Relaxed structures: PtNiSi

A uniaxial stress strained PtNiSi along [1-100]. Positive strain is tensile. Indices refer to the conventional cell of the ordered crystal (P3m1). The atoms and the rest of the lattice relaxed, so that the only stress is the imposed one.

PtNiSi (P3m1), relaxed in r2SCAN (our DFT code):
{"group": "P3m1", "cell": {"a": 3.855, "c": 6.269}, "sites": [["Ni", "1a", 0, 0, 0.7939], ["Ni", "1b", "1/3", "2/3", 0.0146], ["Pt", "1b", "1/3", "2/3", 0.5594], ["Pt", "1c", "2/3", "1/3", 0.2846], ["Si", "1a", 0, 0, 0.149], ["Si", "1c", "2/3", "1/3", 0.6984]]}

PtNiSi (P3m1), relaxed in PBEsol (our DFT code):
{"group": "P3m1", "cell": {"a": 3.866, "c": 6.119}, "sites": [["Ni", "1a", 0, 0, 0.79], ["Ni", "1b", "1/3", "2/3", 0.0124], ["Pt", "1b", "1/3", "2/3", 0.5559], ["Pt", "1c", "2/3", "1/3", 0.2822], ["Si", "1a", 0, 0, 0.1532], ["Si", "1c", "2/3", "1/3", 0.7063]]}

PtNiSi (P3m1), relaxed in N12 (VASP):
{"group": "P3m1", "cell": {"a": 3.898, "c": 5.93}, "sites": [["Ni", "1a", 0, 0, 0.787], ["Ni", "1b", "1/3", "2/3", 0.0091], ["Pt", "1b", "1/3", "2/3", 0.5486], ["Pt", "1c", "2/3", "1/3", 0.2742], ["Si", "1a", 0, 0, 0.164], ["Si", "1c", "2/3", "1/3", 0.7171]]}

PtNiSi (P3m1), relaxed in AM05 (VASP):
{"group": "P3m1", "cell": {"a": 3.873, "c": 6.045}, "sites": [["Ni", "1a", 0, 0, 0.7882], ["Ni", "1b", "1/3", "2/3", 0.0114], ["Pt", "1b", "1/3", "2/3", 0.5543], ["Pt", "1c", "2/3", "1/3", 0.2808], ["Si", "1a", 0, 0, 0.1559], ["Si", "1c", "2/3", "1/3", 0.7092]]}

PtNiSi (P3m1), relaxed in r2SCAN+SOC (our DFT code):
{"group": "P3m1", "cell": {"a": 3.855, "c": 6.258}, "sites": [["Ni", "1a", 0, 0, 0.7935], ["Ni", "1b", "1/3", "2/3", 0.0148], ["Pt", "1b", "1/3", "2/3", 0.5593], ["Pt", "1c", "2/3", "1/3", 0.2848], ["Si", "1a", 0, 0, 0.1495], ["Si", "1c", "2/3", "1/3", 0.698]]}

PtNiSi (P3m1), relaxed in HSE06 (our DFT code):
{"group": "P3m1", "cell": {"a": 3.841, "c": 6.24}, "sites": [["Ni", "1a", 0, 0, 0.7944], ["Ni", "1b", "1/3", "2/3", 0.0142], ["Pt", "1b", "1/3", "2/3", 0.5562], ["Pt", "1c", "2/3", "1/3", 0.2819], ["Si", "1a", 0, 0, 0.1517], ["Si", "1c", "2/3", "1/3", 0.7016]]}

PtNiSi (P3m1), relaxed in HSEsol (our DFT code):
{"group": "P3m1", "cell": {"a": 3.82, "c": 6.154}, "sites": [["Ni", "1a", 0, 0, 0.7928], ["Ni", "1b", "1/3", "2/3", 0.0127], ["Pt", "1b", "1/3", "2/3", 0.5555], ["Pt", "1c", "2/3", "1/3", 0.2812], ["Si", "1a", 0, 0, 0.152], ["Si", "1c", "2/3", "1/3", 0.7058]]}

PtNiSi (P3m1), +1.2% uniaxial strain along [1-100], relaxed in r2SCAN (our DFT code):
{"group": "Cm", "cell": {"a": 6.758, "b": 3.839, "c": 6.237, "beta": 90.04}, "sites": [["Ni", "2a", 0.1688, 0.5, 0.0151], ["Ni", "2a", 0.4986, 0.5, 0.7932], ["Pt", "2a", 0.1645, 0.5, 0.5594], ["Pt", "2a", 0.3341, 0, 0.2841], ["Si", "2a", 0.0021, 0, 0.15], ["Si", "2a", 0.3319, 0, 0.6981]]}

PtNiSi (P3m1), +1.2% uniaxial strain along [1-100], relaxed in PBEsol (our DFT code):
{"group": "Cm", "cell": {"a": 6.777, "b": 3.852, "c": 6.079, "beta": 90.0}, "sites": [["Ni", "2a", 0.169, 0.5, 0.9872], ["Ni", "2a", 0.4984, 0.5, 0.2108], ["Pt", "2a", 0.1645, 0.5, 0.4445], ["Pt", "2a", 0.3343, 0, 0.7186], ["Si", "2a", 0.0025, 0, 0.8454], ["Si", "2a", 0.3314, 0, 0.2935]]}

PtNiSi (P3m1), +1.2% uniaxial strain along [1-100], relaxed in N12 (VASP):
{"group": "Cm", "cell": {"a": 6.835, "b": 3.897, "c": 5.849, "beta": 90.04}, "sites": [["Ni", "2a", 0.1684, 0.5, 0.9905], ["Ni", "2a", 0.4982, 0.5, 0.2153], ["Pt", "2a", 0.1649, 0.5, 0.4529], ["Pt", "2a", 0.3347, 0, 0.728], ["Si", "2a", 0.0027, 0, 0.8325], ["Si", "2a", 0.331, 0, 0.2808]]}

PtNiSi (P3m1), +1.2% uniaxial strain along [1-100], relaxed in r2SCAN+SOC (our DFT code):
{"group": "Cm", "cell": {"a": 6.758, "b": 3.84, "c": 6.225, "beta": 90.05}, "sites": [["Ni", "2a", 0.1688, 0.5, 0.0153], ["Ni", "2a", 0.4987, 0.5, 0.7928], ["Pt", "2a", 0.1646, 0.5, 0.5593], ["Pt", "2a", 0.334, 0, 0.2843], ["Si", "2a", 0.002, 0, 0.1505], ["Si", "2a", 0.332, 0, 0.6977]]}

PtNiSi (P3m1), +1.2% uniaxial strain along [1-100], relaxed in HSE06 (our DFT code):
{"group": "Cm", "cell": {"a": 6.733, "b": 3.824, "c": 6.205, "beta": 90.12}, "sites": [["Ni", "2a", 0.1684, 0.5, 0.0146], ["Ni", "2a", 0.4987, 0.5, 0.7937], ["Pt", "2a", 0.1645, 0.5, 0.556], ["Pt", "2a", 0.3343, 0, 0.2813], ["Si", "2a", 0.0022, 0, 0.1528], ["Si", "2a", 0.3319, 0, 0.7016]]}

PtNiSi (P3m1), +1.2% uniaxial strain along [1-100], relaxed in HSEsol (our DFT code):
{"group": "Cm", "cell": {"a": 6.696, "b": 3.808, "c": 6.103, "beta": 90.1}, "sites": [["Ni", "2a", 0.1684, 0.5, 0.0131], ["Ni", "2a", 0.4988, 0.5, 0.7917], ["Pt", "2a", 0.1646, 0.5, 0.555], ["Pt", "2a", 0.3342, 0, 0.2805], ["Si", "2a", 0.0021, 0, 0.1535], ["Si", "2a", 0.3318, 0, 0.7062]]}

PtNiSi (P3m1), +2.4% uniaxial strain along [1-100], relaxed in r2SCAN (our DFT code):
{"group": "Cm", "cell": {"a": 6.838, "b": 3.823, "c": 6.203, "beta": 90.06}, "sites": [["Ni", "2a", 0.1709, 0.5, 0.0154], ["Ni", "2a", 0.4971, 0.5, 0.7927], ["Pt", "2a", 0.1624, 0.5, 0.5593], ["Pt", "2a", 0.335, 0, 0.2836], ["Si", "2a", 0.0042, 0, 0.1511], ["Si", "2a", 0.3304, 0, 0.6979]]}

PtNiSi (P3m1), +2.4% uniaxial strain along [1-100], relaxed in PBEsol (our DFT code):
{"group": "Cm", "cell": {"a": 6.857, "b": 3.836, "c": 6.04, "beta": 90.03}, "sites": [["Ni", "2a", 0.1712, 0.5, 0.9871], ["Ni", "2a", 0.4966, 0.5, 0.2115], ["Pt", "2a", 0.1623, 0.5, 0.445], ["Pt", "2a", 0.3354, 0, 0.7195], ["Si", "2a", 0.0051, 0, 0.8439], ["Si", "2a", 0.3293, 0, 0.293]]}

PtNiSi (P3m1), +2.4% uniaxial strain along [1-100], relaxed in N12 (VASP) (doubtful: it relaxed to a cell whose proportions differ from the given one's by over 8%):
{"group": "Cm", "cell": {"a": 6.917, "b": 3.893, "c": 5.775, "beta": 90.12}, "sites": [["Ni", "2a", 0.17, 0.5, 0.9901], ["Ni", "2a", 0.4961, 0.5, 0.2174], ["Pt", "2a", 0.1633, 0.5, 0.4544], ["Pt", "2a", 0.3363, 0, 0.7304], ["Si", "2a", 0.0059, 0, 0.8291], ["Si", "2a", 0.3284, 0, 0.2785]]}

PtNiSi (P3m1), +2.4% uniaxial strain along [1-100], relaxed in r2SCAN+SOC (our DFT code):
{"group": "Cm", "cell": {"a": 6.838, "b": 3.824, "c": 6.192, "beta": 90.07}, "sites": [["Ni", "2a", 0.1708, 0.5, 0.0157], ["Ni", "2a", 0.4973, 0.5, 0.7923], ["Pt", "2a", 0.1625, 0.5, 0.5592], ["Pt", "2a", 0.3348, 0, 0.2838], ["Si", "2a", 0.0041, 0, 0.1516], ["Si", "2a", 0.3305, 0, 0.6975]]}

PtNiSi (P3m1), +2.4% uniaxial strain along [1-100], relaxed in HSE06 (our DFT code):
{"group": "Cm", "cell": {"a": 6.813, "b": 3.814, "c": 6.149, "beta": 90.1}, "sites": [["Ni", "2a", 0.17, 0.5, 0.0149], ["Ni", "2a", 0.497, 0.5, 0.7925], ["Pt", "2a", 0.1627, 0.5, 0.5554], ["Pt", "2a", 0.3354, 0, 0.2803], ["Si", "2a", 0.0047, 0, 0.1545], ["Si", "2a", 0.3302, 0, 0.7023]]}

PtNiSi (P3m1), +2.4% uniaxial strain along [1-100], relaxed in HSEsol (our DFT code):
{"group": "Cm", "cell": {"a": 6.775, "b": 3.814, "c": 6.009, "beta": 90.05}, "sites": [["Ni", "2a", 0.1699, 0.5, 0.9861], ["Ni", "2a", 0.497, 0.5, 0.2105], ["Pt", "2a", 0.1632, 0.5, 0.4463], ["Pt", "2a", 0.3353, 0, 0.7216], ["Si", "2a", 0.0045, 0, 0.8437], ["Si", "2a", 0.3301, 0, 0.2919]]}

PtNiSi (P3m1), +3.6% uniaxial strain along [1-100], relaxed in r2SCAN (our DFT code):
{"group": "Cm", "cell": {"a": 6.918, "b": 3.807, "c": 6.168, "beta": 90.06}, "sites": [["Ni", "2a", 0.1729, 0.5, 0.0155], ["Ni", "2a", 0.4954, 0.5, 0.7922], ["Pt", "2a", 0.1603, 0.5, 0.5591], ["Pt", "2a", 0.336, 0, 0.2829], ["Si", "2a", 0.0066, 0, 0.1524], ["Si", "2a", 0.3288, 0, 0.6979]]}

PtNiSi (P3m1), +3.6% uniaxial strain along [1-100], relaxed in PBEsol (our DFT code):
{"group": "Cm", "cell": {"a": 6.937, "b": 3.821, "c": 5.998, "beta": 90.1}, "sites": [["Ni", "2a", 0.1736, 0.5, 0.9873], ["Ni", "2a", 0.4945, 0.5, 0.2123], ["Pt", "2a", 0.16, 0.5, 0.4457], ["Pt", "2a", 0.3368, 0, 0.7205], ["Si", "2a", 0.0082, 0, 0.8421], ["Si", "2a", 0.3269, 0, 0.2921]]}

PtNiSi (P3m1), +3.6% uniaxial strain along [1-100], relaxed in N12 (VASP) (doubtful: it relaxed to a cell whose proportions differ from the given one's by over 8%):
{"group": "Cm", "cell": {"a": 6.998, "b": 3.879, "c": 5.724, "beta": 90.28}, "sites": [["Ni", "2a", 0.1721, 0.5, 0.9901], ["Ni", "2a", 0.4933, 0.5, 0.2186], ["Pt", "2a", 0.1613, 0.5, 0.4558], ["Pt", "2a", 0.3384, 0, 0.7324], ["Si", "2a", 0.01, 0, 0.8264], ["Si", "2a", 0.3249, 0, 0.2767]]}

PtNiSi (P3m1), +3.6% uniaxial strain along [1-100], relaxed in AM05 (VASP):
{"group": "Cm", "cell": {"a": 6.949, "b": 3.834, "c": 5.896, "beta": 90.2}, "sites": [["Ni", "2a", 0.1737, 0.5, 0.9884], ["Ni", "2a", 0.4939, 0.5, 0.2149], ["Pt", "2a", 0.16, 0.5, 0.4483], ["Pt", "2a", 0.3373, 0, 0.723], ["Si", "2a", 0.009, 0, 0.8381], ["Si", "2a", 0.3261, 0, 0.2873]]}

PtNiSi (P3m1), +3.6% uniaxial strain along [1-100], relaxed in r2SCAN+SOC (our DFT code):
{"group": "Cm", "cell": {"a": 6.918, "b": 3.808, "c": 6.159, "beta": 90.07}, "sites": [["Ni", "2a", 0.1729, 0.5, 0.0157], ["Ni", "2a", 0.4955, 0.5, 0.7918], ["Pt", "2a", 0.1604, 0.5, 0.5589], ["Pt", "2a", 0.3359, 0, 0.2831], ["Si", "2a", 0.0065, 0, 0.1528], ["Si", "2a", 0.3289, 0, 0.6976]]}

PtNiSi (P3m1), +3.6% uniaxial strain along [1-100], relaxed in HSE06 (our DFT code):
{"group": "Cm", "cell": {"a": 6.892, "b": 3.815, "c": 6.066, "beta": 90.04}, "sites": [["Ni", "2a", 0.1713, 0.5, 0.9846], ["Ni", "2a", 0.4951, 0.5, 0.2092], ["Pt", "2a", 0.1613, 0.5, 0.4458], ["Pt", "2a", 0.3366, 0, 0.7214], ["Si", "2a", 0.0072, 0, 0.8429], ["Si", "2a", 0.3285, 0, 0.2961]]}

PtNiSi (P3m1), +3.6% uniaxial strain along [1-100], relaxed in HSEsol (our DFT code):
{"group": "Cm", "cell": {"a": 6.855, "b": 3.816, "c": 5.922, "beta": 90.23}, "sites": [["Ni", "2a", 0.1714, 0.5, 0.9856], ["Ni", "2a", 0.4949, 0.5, 0.2124], ["Pt", "2a", 0.1617, 0.5, 0.4478], ["Pt", "2a", 0.3367, 0, 0.7239], ["Si", "2a", 0.0073, 0, 0.8407], ["Si", "2a", 0.328, 0, 0.2896]]}

PtNiSi (P3m1), +3.6% uniaxial strain along [1-100], relaxed in vdW-DF-C09 (SIESTA) (doubtful: it relaxed to a cell whose proportions differ from the given one's by over 8%):
{"group": "Cm", "cell": {"a": 7.025, "b": 3.901, "c": 5.789, "beta": 90.32}, "sites": [["Ni", "2a", 0.1733, 0.5, 0.9904], ["Ni", "2a", 0.4939, 0.5, 0.219], ["Pt", "2a", 0.1606, 0.5, 0.4542], ["Pt", "2a", 0.3375, 0, 0.7278], ["Si", "2a", 0.0089, 0, 0.8322], ["Si", "2a", 0.3257, 0, 0.2765]]}

PtNiSi (P3m1), +3.6% uniaxial strain along [1-100], other dimensions held, relaxed in r2SCAN (our DFT code):
{"group": "Cm", "cell": {"a": 6.918, "b": 3.855, "c": 6.269, "beta": 90.0}, "sites": [["Ni", "2a", 0.1709, 0.5, 0.981], ["Ni", "2a", 0.4965, 0.5, 0.2069], ["Pt", "2a", 0.1622, 0.5, 0.4383], ["Pt", "2a", 0.3353, 0, 0.716], ["Si", "2a", 0.0045, 0, 0.8497], ["Si", "2a", 0.3305, 0, 0.3081]]}

PtNiSi (P3m1), +3.6% uniaxial strain along [1-100], other dimensions held, relaxed in PBEsol (our DFT code):
{"group": "Cm", "cell": {"a": 6.937, "b": 3.866, "c": 6.12, "beta": 90.0}, "sites": [["Ni", "2a", 0.1714, 0.5, 0.984], ["Ni", "2a", 0.4963, 0.5, 0.2106], ["Pt", "2a", 0.1619, 0.5, 0.4423], ["Pt", "2a", 0.3355, 0, 0.7184], ["Si", "2a", 0.0054, 0, 0.845], ["Si", "2a", 0.3295, 0, 0.2997]]}

PtNiSi (P3m1), +3.6% uniaxial strain along [1-100], other dimensions held, relaxed in N12 (VASP):
{"group": "Cm", "cell": {"a": 6.998, "b": 3.9, "c": 5.921, "beta": 90.0}, "sites": [["Ni", "2a", 0.171, 0.5, 0.9882], ["Ni", "2a", 0.4951, 0.5, 0.2139], ["Pt", "2a", 0.162, 0.5, 0.4504], ["Pt", "2a", 0.3372, 0, 0.7271], ["Si", "2a", 0.0074, 0, 0.8331], ["Si", "2a", 0.3273, 0, 0.2872]]}

PtNiSi (P3m1), +3.6% uniaxial strain along [1-100], other dimensions held, relaxed in r2SCAN+SOC (our DFT code):
{"group": "Cm", "cell": {"a": 6.918, "b": 3.855, "c": 6.259, "beta": 90.0}, "sites": [["Ni", "2a", 0.1709, 0.5, 0.9808], ["Ni", "2a", 0.4966, 0.5, 0.2073], ["Pt", "2a", 0.1623, 0.5, 0.4384], ["Pt", "2a", 0.3351, 0, 0.7157], ["Si", "2a", 0.0044, 0, 0.8493], ["Si", "2a", 0.3306, 0, 0.3085]]}

PtNiSi (P3m1), +3.6% uniaxial strain along [1-100], other dimensions held, relaxed in HSE06 (our DFT code):
{"group": "Cm", "cell": {"a": 6.892, "b": 3.841, "c": 6.241, "beta": 90.0}, "sites": [["Ni", "2a", 0.1702, 0.5, 0.9819], ["Ni", "2a", 0.4961, 0.5, 0.2064], ["Pt", "2a", 0.1623, 0.5, 0.4423], ["Pt", "2a", 0.3359, 0, 0.7185], ["Si", "2a", 0.0053, 0, 0.8466], ["Si", "2a", 0.3302, 0, 0.3043]]}

PtNiSi (P3m1), +3.6% uniaxial strain along [1-100], other dimensions held, relaxed in HSEsol (our DFT code):
{"group": "Cm", "cell": {"a": 6.855, "b": 3.82, "c": 6.154, "beta": 90.0}, "sites": [["Ni", "2a", 0.1705, 0.5, 0.9834], ["Ni", "2a", 0.4962, 0.5, 0.2079], ["Pt", "2a", 0.1622, 0.5, 0.4431], ["Pt", "2a", 0.3358, 0, 0.7193], ["Si", "2a", 0.0055, 0, 0.8462], ["Si", "2a", 0.3298, 0, 0.3]]}
